Trigonal Mg3Au3Ge from first principles

Mg3Au3Ge was derived from Mg3Rh3Ge (R-3m) by replacing Rh by Au.

The geometry is from r2SCAN (our DFT code, 500 eV cutoff) under symmetry constraints. Values from the hybrid HSE06 (our DFT code), PBEsol (our DFT code) and the machine-learned potential PET-MAD-S 1.6 follow a separate relaxation.

Computing times, on virtual CPUs of a shared AMD EPYC server
Method | k-points | One run
r2SCAN (our DFT code) | 8×8×8 | 58 s on 1 CPU
r2SCAN (GPAW) | 8×8×8 | not given
PBEsol (our DFT code) | 8×8×8 | 32 s on 1 CPU
mBEEF (VASP) | 8×8×8 | not given
LAK (VASP) | 8×8×8 | not given
HSE06 (our DFT code) | 7×7×7 | 34 s on 8 CPUs
PET-MAD-S 1.6 | n/a | under 1 s on 1 CPU
One run is the wall time to compute the 7-atom cell from scratch, at fixed geometry with those k-points, plus any analysis of its bands, orbitals and charges, which differs between methods.

HSE06 tends to make a metal's bands too wide and its moments too large, so a GGA is often nearer to measurement. The density of states is a broadened average over interpolated bands, and can be 20% or more from the value at the Fermi level itself.

The crystal is trigonal (R-3m). Its primitive cell in fractional coordinates:
a, b, c = 5.572, 5.572, 5.572 Å; α, β, γ = 109.03°, 109.03°, 109.03°
Mg 0 0 0.5
Mg 0.5 0 0
Mg 0 0.5 0
Ge 0.5 0.5 0.5
Au 0.5 0.5 0
Au 0 0.5 0.5
Au 0.5 0 0.5

At 0 K, PBEsol finds it unstable, with imaginary vibration at the zone centre (down to 28i cm⁻¹).

Property | r2SCAN | HSE06 | PBEsol | PET-MAD-S 1.6
Formation energy (eV/atom) | −0.319 | −0.307 | −0.342 | −0.333
Volume per atom (Å³) | 19.33 | 19.56 | 19.11 | 19.35
Bulk modulus (GPa) | n/a | n/a | 80 | 73
Density of states at E_F (states/eV per atom) | 0.32 | 0.29 | 0.34 | n/a
Highest phonon at Γ (cm⁻¹) | n/a | 283 | 290 | 284

It has no band gap in r2SCAN. It has none in HSE06 either.